Zr2MoCN (C2)

This crystal was built from Zr2VCN (C2; itself made from Zr3N2 by substitution) by replacing V by Mo.

Structure relaxed by r2SCAN in our DFT code. Relaxed separately: the hybrid HSE06 (our DFT code) and PBEsol (our DFT code).

Computing times, on virtual CPUs of a shared AMD EPYC server
Method | k-points | One run
r2SCAN (our DFT code) | 7×7×7 | 3.1 min on 1 CPU
PBEsol (our DFT code) | 7×7×7 | 2.2 min on 1 CPU
r2SCAN-L (VASP) | 7×7×7 | not given
r2SCAN+SOC (our DFT code) | 7×7×7 | 1.9 min on 4 CPUs
HSE06 (our DFT code) | 7×7×7 | 2.6 min on 6 CPUs
HSE12s (our DFT code) | 7×7×7 | 2.9 min on 6 CPUs
PBEsol+DMFT (w2dynamics) | 8×8×8 | not given
One run is the wall time to compute the 10-atom cell from scratch, at fixed geometry with those k-points, plus any analysis of its bands, orbitals and charges, which differs between methods. DMFT's k-points and times are for primitive cells, which can have fewer atoms, and one run covers its bands and all the iterations of its loop.

The formation energy's elemental references include diamond-cubic C. The resistivity is only the part that phonons cause in a perfect, ordered crystal, by the Boltzmann equation with harmonic phonons and no thermal expansion. In tests, half of 74 compounds measured 1.1 to 2 times r2SCAN's value, or 1.2 to 2.1 times PBEsol's, in part from their defects. A quarter measured more, carbides often several times as much, and a few about a third less than was computed. The mean over directions is the inverse of the mean conductivity, and is near a polycrystal's value. HSE06 tends to make a metal's bands too wide and its moments too large, so a GGA is often nearer to measurement.

The crystal is monoclinic (C2). Its primitive cell in POSCAR format:
Zr2MoCN
1.0
4.7865 -2.7803 -0.0896
4.7865 2.7803 -0.0896
-3.2874 0 5.1745
C N Mo Zr
2 2 2 4
Direct
0.8586 0.3484 0.7874
0.6516 0.1414 0.2126
0.3324 0.8403 0.2614
0.1597 0.6676 0.7386
0.932 0.7556 0.0062
0.2444 0.068 0.9938
0.7508 0.9261 0.504
0.4195 0.5805 0.5
0.0739 0.2492 0.496
0.5771 0.4229 0

At 0 K, r2SCAN finds no imaginary vibration in a supercell of 80 atoms.

Method | Formation energy (eV/atom) | Volume per atom (Å³) | Resistivity from phonons at 300 K (mean over directions), in μΩ cm | Bulk modulus (GPa)
r2SCAN | −0.936 | 13.61 | n/a | n/a
HSE06 | −0.892 | 13.38 | n/a | n/a
PBEsol | −0.929 | 13.30 | 72.6 | 238

It has no band gap in r2SCAN, and the states at the Fermi level are mainly Zr d and Mo d. It has none in HSE06 or HSE12s either. Dynamical mean-field theory (PBEsol+DMFT in w2dynamics; U = 3.7 eV and J = 0.53 eV on Mo d; a static U of 6 eV on N p) describes the paramagnet at 600 K. Such results depend on U and J, and some true Mott insulators stay metals. The paramagnet is a Fermi liquid. It has a mass enhancement of 1.0 and no large unscreened d moment.